Relaxed structures: Mg2YSnN

In Mg2YSnN, every Mg atom was replaced by Zn or Cd. Each began in the structure of Mg2YSnN, and the atoms and the lattice relaxed within its symmetry.

Zn2YSnN (P4/mmm), unstable to distortion according to a learned potential, relaxed in PBEsol:
{"group": "P4/mmm", "cell": {"a": 4.302, "c": 4.619}, "sites": [["N", "1b", 0, 0, 0.5], ["Sn", "1c", 0.5, 0.5, 0], ["Y", "1a", 0, 0, 0], ["Zn", "2e", 0, 0.5, 0.5]]}

Zn2YSnN (P4/mmm), unstable to distortion according to a learned potential, relaxed in r2SCAN:
{"group": "P4/mmm", "cell": {"a": 4.338, "c": 4.658}, "sites": [["N", "1b", 0, 0, 0.5], ["Sn", "1c", 0.5, 0.5, 0], ["Y", "1a", 0, 0, 0], ["Zn", "2e", 0, 0.5, 0.5]]}

Cd2YSnN (P4/mmm), unstable to distortion according to a learned potential, relaxed in r2SCAN:
{"group": "P4/mmm", "cell": {"a": 4.657, "c": 4.695}, "sites": [["Cd", "2e", 0, 0.5, 0.5], ["N", "1b", 0, 0, 0.5], ["Sn", "1c", 0.5, 0.5, 0], ["Y", "1a", 0, 0, 0]]}

Zn2YSnN (P4/mmm), held on the lattice of Mg2YSnN, relaxed in PBEsol:
{"group": "P4/mmm", "cell": {"a": 4.391, "c": 4.714}, "sites": [["N", "1b", 0, 0, 0.5], ["Sn", "1c", 0.5, 0.5, 0], ["Y", "1a", 0, 0, 0], ["Zn", "2e", 0, 0.5, 0.5]]}

Zn2YSnN (P4/mmm), held on the lattice of Mg2YSnN, relaxed in r2SCAN:
{"group": "P4/mmm", "cell": {"a": 4.413, "c": 4.747}, "sites": [["N", "1b", 0, 0, 0.5], ["Sn", "1c", 0.5, 0.5, 0], ["Y", "1a", 0, 0, 0], ["Zn", "2e", 0, 0.5, 0.5]]}
